Relaxed structures: In5Al2P6As

The amount of Sn in In5Al2P6As was varied, by putting it in place of one In atom (site 3 of 5) in cells of 28 and 14 atoms. In each cell the atoms and the lattice relaxed.

Sn substituting for In (site 3 of 5) in In5Al2P6As (Imm2), 10% Sn, relaxed in PBE:
28
Lattice="4.1569 -4.1547 0 -4.1565 -4.1543 0 -2.0783 -2.0772 -20.5766" pbc="T T T"
P -4.158 -6.228 -19.25
P 0.002 -6.235 -19.25
In -4.157 -4.154 -17.734
In 0 -4.155 -17.746
P -2.083 -8.308 -16.216
P -2.074 -4.156 -16.216
In -2.078 -6.232 -14.708
In -2.078 -2.077 -14.709
P 0 -6.253 -13.166
P -4.156 -6.211 -13.166
In -4.156 -4.154 -11.62
Sn 0 -4.155 -11.615
P -2.103 -4.154 -10.07
P 2.103 -4.155 -10.07
In -2.078 -6.232 -8.533
In -2.078 -2.077 -8.531
P -0.001 -6.227 -7.014
P 0.001 -2.082 -7.014
Al -4.157 -4.154 -5.756
Al 0 -4.155 -5.746
P -2.081 -4.154 -4.477
P 2.081 -4.155 -4.477
Al -2.078 -6.232 -3.193
Al -2.078 -2.077 -3.19
As -0.001 -6.23 -1.823
As 0.001 -2.079 -1.823
In -4.156 -4.154 -0.193
In 0 -4.155 -0.189

Sn substituting for In (site 3 of 5) in In5Al2P6As (Imm2), 20% Sn, relaxed in PBE:
14
Lattice="0 -4.1696 0 4.1935 0 0 -2.0967 2.0848 20.4727" pbc="T T T"
P 2.097 0 1.308
In 2.097 -2.085 2.81
P 0 -2.085 4.328
In 0 0 5.828
P 2.097 0 7.383
Sn 2.097 -2.085 8.93
P 0 -2.085 10.45
In 0 0 12.008
P 2.097 0 13.502
Al 2.097 -2.085 14.763
P 0 -2.085 16.016
Al 0 0 17.295
As 2.097 0 18.648
In 2.097 -2.085 20.276
